Relaxed structures: BaCrO4

Films of BaCrO4 with (100) faces were cut to different thicknesses. Each has the bulk's composition, and bare surfaces. Indices refer to the conventional cell of the ordered crystal (I41/amd). The in-plane lattice was held at the bulk's, and all atoms relaxed.

The (100) surface of BaCrO4 (I41/amd), 3.9 Å film, relaxed in HSE06 (VASP):
12
Lattice="7.8896 0 0 0 6.8267 0 0 0 15.6232" pbc="T T F"
O 0 5.876 6.534
O 3.945 6.071 6.534
Cr 3.945 0.23 7.812
O 2.637 1.242 7.812
O 5.252 1.242 7.812
Ba 0 1.405 7.812
Ba 3.945 3.715 7.812
O 1.307 3.878 7.812
O 6.582 3.878 7.812
Cr 0 4.89 7.812
O 0 5.876 9.089
O 3.945 6.071 9.089

The (100) surface of BaCrO4 (I41/amd), 3.9 Å film, relaxed in PBEsol (VASP):
12
Lattice="7.834 0 0 0 6.7717 0 0 0 15.6232" pbc="T T F"
O 0 5.877 6.525
O 3.917 5.974 6.525
Cr 3.917 0.204 7.812
O 2.603 1.232 7.812
O 5.231 1.232 7.812
Ba 0 1.419 7.812
Ba 3.917 3.66 7.812
O 1.314 3.847 7.812
O 6.52 3.847 7.812
Cr 0 4.874 7.812
O 0 5.877 9.098
O 3.917 5.974 9.098

The (100) surface of BaCrO4 (I41/amd), 3.9 Å film, relaxed in r2SCAN (VASP):
12
Lattice="7.8835 0 0 0 6.8588 0 0 0 15.6232" pbc="T T F"
O 0 5.938 6.515
O 3.942 6.065 6.515
Cr 3.942 0.211 7.812
O 2.621 1.244 7.812
O 5.263 1.244 7.812
Ba 0 1.433 7.812
Ba 3.942 3.711 7.812
O 1.321 3.9 7.812
O 6.563 3.9 7.812
Cr 0 4.934 7.812
O 0 5.938 9.108
O 3.942 6.065 9.108

The (100) surface of BaCrO4 (I41/amd), 7.8 Å film, relaxed in HSE06 (VASP):
24
Lattice="7.8896 0 0 0 6.8267 0 0 0 19.5396" pbc="T T F"
O 3.945 5.905 6.536
O 0 6.042 6.536
O 2.641 1.074 7.749
O 5.248 1.074 7.749
O 1.304 4.046 7.749
O 6.586 4.046 7.749
Cr 3.945 0.071 7.792
Ba 0 1.617 7.847
Ba 3.945 3.503 7.847
Cr 0 5.049 7.792
O 3.945 5.912 9.113
O 0 6.034 9.113
O 0 2.499 10.427
O 3.945 2.621 10.427
Ba 0 0.09 11.693
Cr 3.945 1.636 11.747
Cr 0 3.484 11.747
Ba 3.945 5.03 11.693
O 2.641 0.633 11.791
O 5.248 0.633 11.791
O 1.304 4.487 11.791
O 6.586 4.487 11.791
O 0 2.491 13.004
O 3.945 2.629 13.004

The (100) surface of BaCrO4 (I41/amd), 7.8 Å film, relaxed in PBEsol (VASP):
24
Lattice="7.834 0 0 0 6.7717 0 0 0 19.5396" pbc="T T F"
O 3.917 5.822 6.549
O 0 6.029 6.549
Cr 3.917 0.06 7.815
O 2.604 1.076 7.768
O 5.23 1.076 7.768
O 1.313 4.003 7.768
O 6.521 4.003 7.768
Cr 0 5.018 7.815
Ba 0 1.614 7.86
Ba 3.917 3.465 7.86
O 3.917 5.836 9.146
O 0 6.015 9.146
O 0 2.45 10.394
O 3.917 2.629 10.394
Ba 0 0.079 11.679
Cr 3.917 1.633 11.725
Cr 0 3.446 11.725
Ba 3.917 5 11.679
O 2.604 0.617 11.772
O 5.23 0.617 11.772
O 1.313 4.461 11.772
O 6.521 4.461 11.772
O 0 2.436 12.991
O 3.917 2.643 12.991

The (100) surface of BaCrO4 (I41/amd), 7.8 Å film, relaxed in r2SCAN (VASP):
24
Lattice="7.8835 0 0 0 6.8588 0 0 0 19.5396" pbc="T T F"
O 3.942 5.91 6.525
O 0 6.093 6.525
Cr 3.942 0.063 7.803
O 2.621 1.083 7.756
O 5.262 1.083 7.756
Ba 0 1.631 7.838
Ba 3.942 3.513 7.838
O 1.32 4.061 7.756
O 6.563 4.061 7.756
Cr 0 5.081 7.803
O 3.942 5.92 9.141
O 0 6.083 9.141
O 0 2.491 10.398
O 3.942 2.653 10.398
Ba 0 0.083 11.701
Cr 3.942 1.652 11.736
Cr 0 3.492 11.736
Ba 3.942 5.061 11.701
O 2.621 0.631 11.784
O 5.262 0.631 11.784
O 1.32 4.513 11.784
O 6.563 4.513 11.784
O 0 2.481 13.014
O 3.942 2.663 13.014

The (100) surface of BaCrO4 (I41/amd), 11.7 Å film, relaxed in HSE06 (VASP):
36
Lattice="7.8896 0 0 0 6.8267 0 0 0 23.4561" pbc="T T F"
O 3.945 5.933 6.525
O 0 6.014 6.525
O 2.642 1.106 7.736
O 5.248 1.106 7.736
O 1.303 4.014 7.736
O 6.586 4.014 7.736
Cr 3.945 0.104 7.778
Ba 0 1.581 7.835
Ba 3.945 3.539 7.835
Cr 0 5.016 7.778
O 0 5.992 9.102
O 3.945 5.955 9.102
O 0 2.375 10.428
O 3.945 2.745 10.428
O 2.644 0.768 11.728
O 5.245 0.768 11.728
Cr 3.945 1.755 11.728
Cr 0 3.365 11.728
O 1.301 4.352 11.728
O 6.589 4.352 11.728
Ba 3.945 5.174 11.728
Ba 0 6.773 11.728
O 0 2.375 13.028
O 3.945 2.745 13.028
O 0 5.992 14.354
O 3.945 5.955 14.354
Ba 0 1.581 15.622
Ba 3.945 3.539 15.622
Cr 3.945 0.104 15.678
O 2.642 1.106 15.72
O 5.248 1.106 15.72
O 1.303 4.014 15.72
O 6.586 4.014 15.72
Cr 0 5.016 15.678
O 3.945 5.933 16.932
O 0 6.014 16.932

The (100) surface of BaCrO4 (I41/amd), 11.7 Å film, relaxed in PBEsol (VASP):
36
Lattice="7.834 0 0 0 6.7717 0 0 0 23.4561" pbc="T T F"
O 3.917 5.845 6.545
O 0 6.005 6.545
Cr 3.917 0.091 7.806
O 2.605 1.106 7.76
O 5.229 1.106 7.76
O 1.312 3.973 7.76
O 6.522 3.973 7.76
Cr 0 4.988 7.806
Ba 0 1.58 7.862
Ba 3.917 3.499 7.862
O 3.917 5.878 9.143
O 0 5.973 9.143
O 0 2.336 10.416
O 3.917 2.743 10.416
O 2.605 0.744 11.728
O 5.229 0.744 11.728
Cr 3.917 1.741 11.728
Cr 0 3.338 11.728
O 1.312 4.335 11.728
O 6.522 4.335 11.728
Ba 3.917 5.131 11.728
Ba 0 6.719 11.728
O 0 2.336 13.04
O 3.917 2.743 13.04
O 3.917 5.878 14.313
O 0 5.973 14.313
Cr 3.917 0.091 15.65
Ba 0 1.58 15.594
Ba 3.917 3.499 15.594
Cr 0 4.988 15.65
O 2.605 1.106 15.696
O 5.229 1.106 15.696
O 1.312 3.973 15.696
O 6.522 3.973 15.696
O 3.917 5.845 16.911
O 0 6.005 16.911

The (100) surface of BaCrO4 (I41/amd), 11.7 Å film, relaxed in r2SCAN (VASP):
36
Lattice="7.8835 0 0 0 6.8588 0 0 0 23.4561" pbc="T T F"
O 3.942 5.938 6.512
O 0 6.065 6.512
O 2.622 1.113 7.746
O 5.262 1.113 7.746
O 1.32 4.032 7.746
O 6.564 4.032 7.746
Cr 3.942 0.093 7.788
Ba 0 1.6 7.829
Ba 3.942 3.545 7.829
Cr 0 5.051 7.788
O 0 6.046 9.128
O 3.942 5.957 9.128
O 0 2.376 10.408
O 3.942 2.768 10.408
O 2.621 0.76 11.728
O 5.262 0.76 11.728
Cr 3.942 1.763 11.728
Cr 0 3.382 11.728
O 1.32 4.384 11.728
O 6.563 4.384 11.728
Ba 3.942 5.195 11.728
Ba 0 6.808 11.728
O 0 2.376 13.049
O 3.942 2.768 13.049
O 0 6.046 14.328
O 3.942 5.957 14.328
Ba 0 1.6 15.627
Ba 3.942 3.545 15.627
Cr 3.942 0.093 15.668
O 2.622 1.113 15.71
O 5.262 1.113 15.71
O 1.32 4.032 15.71
O 6.564 4.032 15.71
Cr 0 5.051 15.668
O 3.942 5.938 16.944
O 0 6.065 16.944
